Monoclinic NaLiLaYTe4 from first principles

NaLiLaYTe4 was built from Li2LaYTe4 (P2/m) by replacing 50% of the Li by Na in an ordered pattern.

r2SCAN: meta-GGA DFT (our DFT code), gave the structure
HSE06: hybrid DFT (VASP), at the r2SCAN geometry
PBEsol: plane-wave DFT (our DFT code), relaxed for itself
PET-MAD-S 1.6: machine-learned potential, relaxed for itself

Computing times, on virtual CPUs of a shared AMD EPYC server
Method | k-points | One run
r2SCAN (our DFT code) | 4×6×4 | 64 s on 1 CPU
PBEsol (our DFT code) | 4×6×4 | 45 s on 1 CPU
TASK (VASP) | 4×6×4 | not given
mBJ (VASP) | 4×6×4 | not given
HSE06 (VASP) | 2×4×2 | not given
DD-RSH-CAM (VASP) | 2×4×2 | not given
PET-MAD-S 1.6 | n/a | under 1 s on 1 CPU
One run is the wall time to compute the 8-atom cell from scratch, at fixed geometry with those k-points, plus any analysis of its bands, orbitals and charges, which differs between methods. One run of DD-RSH-CAM (VASP) leaves out the run for its permittivity.

Spin-orbit coupling is left out of the properties listed below, though the crystal holds Te.

data_NaLiLaYTe4
_symmetry_space_group_name_H-M 'P2/m'
_symmetry_Int_Tables_number 10
_cell_length_a 7.72
_cell_length_b 4.494
_cell_length_c 7.796
_cell_angle_alpha 90
_cell_angle_beta 109.54
_cell_angle_gamma 90
loop_
_atom_site_label
_atom_site_fract_x
_atom_site_fract_y
_atom_site_fract_z
Na1 0 0 0
Li1 0 0.5 0.5
Y1 0.5 0 0.5
Te1 0.2478 0 0.736
Te2 0.2561 0.5 0.2653
La1 0.5 0.5 0

Na has 6 Te at 3.24 to 3.25 Å; Li has 6 Te at 3.11 to 3.12 Å; La has 6 Te at 3.22 to 3.23 Å.

At 0 K, r2SCAN finds no imaginary vibration at the zone centre.

Property | r2SCAN | HSE06 | PBEsol | PET-MAD-S 1.6
Band gap (eV) | 1.58 | 1.84 | 1.05 | n/a
Formation energy (eV/atom) | −1.600 | n/a | −1.330 | −1.611
Volume per atom (Å³) | 31.86 | n/a | 30.36 | 31.48
Mean static permittivity | 18.0 | n/a | n/a | n/a
Bulk modulus (GPa) | n/a | n/a | 32 | 30
Harmonic-mean hole mass (m_e) | 0.65 | n/a | 0.57 | n/a

In r2SCAN the gap is nearly direct; the valence edge is mainly Te p; the conduction edge is mainly La d and Y d.